Computed properties of NaCdBi (P-62m)

This crystal was derived from NaBaBi (P-62m) by replacing Ba by Cd.

How was it computed?
The geometry is from PBEsol (VASP, 450 eV cutoff) under symmetry constraints.

Computing times, on virtual CPUs of a shared server
Method | k-points | One run
PBEsol (VASP) | 5×5×7 | 2.3 min on 1 CPU
r2SCAN (VASP) | 5×5×7 | 4.6 min on 2 CPUs
One run is the wall time to compute the 9-atom cell from scratch, at fixed geometry with those k-points, plus any analysis of its bands, orbitals and charges, which differs between methods.

The cell's proportions changed by 60% as it relaxed. A machine-learned potential finds that this structure, once disturbed, distorts and gains at least 93 meV per atom. The density of states is a broadened average over interpolated bands, and can be 20% or more from the value at the Fermi level itself.

Where are the atoms?
The crystal is hexagonal (P-62m). Its primitive cell in POSCAR format:
NaCdBi
1.0
4.5165 -7.8228 0
4.5165 7.8228 0
0 0 3.3718
Na Cd Bi
3 3 3
Direct
0.6957 0 0.5
0 0.6957 0.5
0.3043 0.3043 0.5
0.3579 0 0
0.6421 0.6421 0
0 0.3579 0
0 0 0
0.3333 0.6667 0.5
0.6667 0.3333 0.5

What does the calculation predict?
Method | Formation energy (eV/atom) | Volume per atom (Å³) | Density of states at E_F (states/eV per atom)
PBEsol | −0.124 | 26.47 | 0.27

It has no band gap in PBEsol, and the states at the Fermi level are mainly Bi p and Cd s. With 6×6×9 k-points in place of 5×5×7, PBEsol gives a density of states at E_F of 0.31 states/eV per atom. Local-orbital PBE in the program CP2K disagrees on the volume per atom, giving 28.90 Å³. The machine-learned potential PET-OMAD-S has no result, as it relaxes the crystal to another structure.